Orthorhombic Fe3CoB4 from first principles

This crystal was built from Fe3NiB4 (Imm2; itself made from FeB by substitution) by replacing Ni by Co.

Method
PBEsol: plane-wave DFT (VASP), gave the structure
MACE-MPA-0: machine-learned potential, relaxed for itself

Computing times, on virtual CPUs of a shared server
Method | k-points | One run
PBEsol (VASP) | 12×12×12 | 3.6 min on 8 CPUs
MACE-MPA-0 | n/a | under 1 s on 1 CPU
One run is the wall time to compute the 8-atom cell from scratch, at fixed geometry with those k-points, plus any analysis of its bands, orbitals and charges, which differs between methods.

The density of states is a broadened average over interpolated bands, and can be 20% or more from the value at the Fermi level itself. The spins were started parallel, and another order may lie lower.

Structure
data_Fe3CoB4
_symmetry_space_group_name_H-M 'Imm2'
_symmetry_Int_Tables_number 44
_cell_length_a 2.893
_cell_length_b 2.915
_cell_length_c 14.708
_cell_angle_alpha 90
_cell_angle_beta 90
_cell_angle_gamma 90
loop_
_atom_site_label
_atom_site_fract_x
_atom_site_fract_y
_atom_site_fract_z
B1 0 0 0.6591
B2 0 0.5 0.4135
B3 0 0.5 0.0866
B4 0 0 0.342
Fe1 0 0 0.1963
Fe2 0.5 0 0.0542
Fe3 0 0 0.8042
Co1 0.5 0 0.4442

Properties
Property | Method and value
Formation energy (eV/atom) | PBEsol gives −0.447, MACE-MPA-0 gives −0.374
Spin moment per atom (μB) | PBEsol gives 0.50
Volume per atom (Å³) | PBEsol gives 7.75, MACE-MPA-0 gives 7.77
Bulk modulus (GPa) | MACE-MPA-0 gives 253
Density of states at E_F (states/eV per atom) | PBEsol gives 0.62

It has no band gap in PBEsol, and the states at the Fermi level are mainly Fe d.

Stability
At 0 K, MACE-MPA-0 finds no imaginary vibration in a supercell of 32 atoms.